Crystal record: Fe2CoMn (R3m)

Fe2CoMn was derived from Fe2CoNi (R3m; itself made from CoPt2Ni by substitution) by replacing Ni by Pt, then replacing Pt by Mn.

How was it computed?
Structure relaxed by PBE in the program VASP. Also run on that structure: r2SCAN (VASP). Relaxed separately: the machine-learned potential PET-OMat-S.

Computing times, on virtual CPUs of a shared server
Method | k-points | One run
PBE (VASP) | 15×15×15 | 4.2 min on 6 CPUs
r2SCAN (VASP) | 15×15×15 | 8.7 min on 12 CPUs
PET-OMat-S | n/a | under 1 s on 1 CPU
One run is the wall time to compute the 4-atom cell from scratch, at fixed geometry with those k-points, plus any analysis of its bands, orbitals and charges, which differs between methods.

The density of states is a broadened average over interpolated bands, and can be 20% or more from the value at the Fermi level itself. The formation energy's elemental references include antiferromagnetic fcc Mn. The Fermi velocity is from interpolated bands, which at times puts it 10 to 20% too low. Bulk Fe2CoMn was computed with parallel spins. At its relaxed geometry under PBE, one antiparallel start ends within 15 meV per magnetic atom, so the true order is left open.

Where are the atoms?
Trigonal, R3m (No. 160, hexagonal axes), with a = 2.485 Å, c = 24.459 Å
Fe 3a (0, 0, 0.5022), 3a (0, 0, 0.7489)
Co 3a (0, 0, 0.9993)
Mn 3a (0, 0, 0.2496)

What does the calculation predict?
Property | Method and value
Formation energy (eV/atom) | PET-OMat-S gives 0.074
Spin moment per atom (μB) | r2SCAN gives 2.51
Volume per atom (Å³) | PET-OMat-S gives 10.35
Bulk modulus (GPa) | PET-OMat-S gives 122
Density of states at E_F (states/eV per atom) | r2SCAN gives 0.70
Mean Fermi velocity (10⁵ m/s) | r2SCAN gives 3.5

What is known of its stability?
At 0 K, PET-OMat-S finds no imaginary vibration in a supercell of 64 atoms. In PBE it is unstable against its elements.